Computed properties of SnPb4STe4 (R3m)

This crystal was built from SnGe4STe4 (R3m; itself made from SnGe4SeTe4 by substitution) by replacing Ge by Pb.

Method
rev-vdW-DF2: plane-wave DFT (VASP), gave the structure

Computing times, on virtual CPUs of a shared server
Method | k-points | One run
rev-vdW-DF2 (VASP) | 6×6×6 | 3.9 min on 8 CPUs
revTPSS (VASP) | 6×6×6 | 11 min on 2 CPUs
One run is the wall time to compute the 10-atom cell from scratch, at fixed geometry with those k-points, plus any analysis of its bands, orbitals and charges, which differs between methods.

Spin-orbit coupling is left out of the properties listed below, though the crystal holds Pb and Te. The formation energy's elemental references include the S8 molecule.

Properties
Band gap (eV): rev-vdW-DF2 gives 0.51
Formation energy (eV/atom): rev-vdW-DF2 gives −0.416
Volume per atom (Å³): rev-vdW-DF2 gives 32.33

In rev-vdW-DF2 the gap is nearly direct; the valence edge is mainly Te p and Pb s.

Structure
data_SnPb4STe4
_symmetry_space_group_name_H-M 'R3m'
_symmetry_Int_Tables_number 160
_cell_length_a 4.506
_cell_length_b 4.506
_cell_length_c 55.157
_cell_angle_alpha 90
_cell_angle_beta 90
_cell_angle_gamma 120
loop_
_atom_site_label
_atom_site_fract_x
_atom_site_fract_y
_atom_site_fract_z
S1 0 0 0.9009
Pb1 0 0 0.2062
Pb2 0 0 0.8028
Pb3 0 0 0.3995
Pb4 0 0 0.9961
Sn1 0 0 0.5941
Te1 0 0 0.5042
Te2 0 0 0.1009
Te3 0 0 0.6976
Te4 0 0 0.2941

Sn has 3 S at 2.99 and 3 Te at 3.18 Å.